Relaxed structures: CoNi2RuSi4

In CoNi2RuSi4 at 6 GPa, every Co atom was replaced by Fe, W or Ir. Each began in the structure of CoNi2RuSi4, and the atoms and the lattice relaxed at 6 GPa within its symmetry.

CoNi2RuSi4 (Pm), at 6 GPa, spin-polarized, relaxed in PBEsol (VASP):
{"group": "Pm", "cell": {"a": 5.356, "b": 2.947, "c": 5.973, "beta": 90.08}, "sites": [["Co", "1b", 0.9966, 0.5, 0.8019], ["Ni", "1a", 0.5046, 0, 0.3101], ["Ni", "1b", 0.491, 0.5, 0.6933], ["Ru", "1a", 0.0046, 0, 0.1926], ["Si", "1a", 0.1805, 0, 0.5675], ["Si", "1a", 0.6903, 0, 0.9261], ["Si", "1b", 0.3187, 0.5, 0.0559], ["Si", "1b", 0.8137, 0.5, 0.4526]]}

FeNi2RuSi4 (Pm), at 6 GPa, relaxed in PBEsol (VASP):
{"group": "Pm", "cell": {"a": 5.431, "b": 2.88, "c": 6.001, "beta": 90.12}, "sites": [["Fe", "1b", 0.9946, 0.5, 0.8046], ["Ni", "1a", 0.5054, 0, 0.3081], ["Ni", "1b", 0.4912, 0.5, 0.6924], ["Ru", "1a", 0.0053, 0, 0.1924], ["Si", "1a", 0.1825, 0, 0.5637], ["Si", "1a", 0.6898, 0, 0.9304], ["Si", "1b", 0.318, 0.5, 0.0527], ["Si", "1b", 0.8133, 0.5, 0.4557]]}

WNi2RuSi4 (Pm), at 6 GPa, relaxed in PBEsol (VASP):
{"group": "Pm", "cell": {"a": 5.603, "b": 2.863, "c": 6.312, "beta": 90.5}, "sites": [["Ni", "1a", 0.5096, 0, 0.3047], ["Ni", "1b", 0.4961, 0.5, 0.6977], ["Ru", "1a", 0.0036, 0, 0.188], ["Si", "1a", 0.1973, 0, 0.5373], ["Si", "1a", 0.6665, 0, 0.95], ["Si", "1b", 0.3208, 0.5, 0.0707], ["Si", "1b", 0.8109, 0.5, 0.4444], ["W", "1b", 0.9951, 0.5, 0.8071]]}

IrNi2RuSi4 (Pm), at 6 GPa, relaxed in PBEsol (VASP):
{"group": "Pm", "cell": {"a": 5.455, "b": 2.953, "c": 6.172, "beta": 90.57}, "sites": [["Ir", "1b", 0.9968, 0.5, 0.8007], ["Ni", "1a", 0.5074, 0, 0.3087], ["Ni", "1b", 0.4948, 0.5, 0.692], ["Ru", "1a", 0.0037, 0, 0.1984], ["Si", "1a", 0.194, 0, 0.5493], ["Si", "1a", 0.6741, 0, 0.9411], ["Si", "1b", 0.3207, 0.5, 0.0661], ["Si", "1b", 0.8086, 0.5, 0.4438]]}
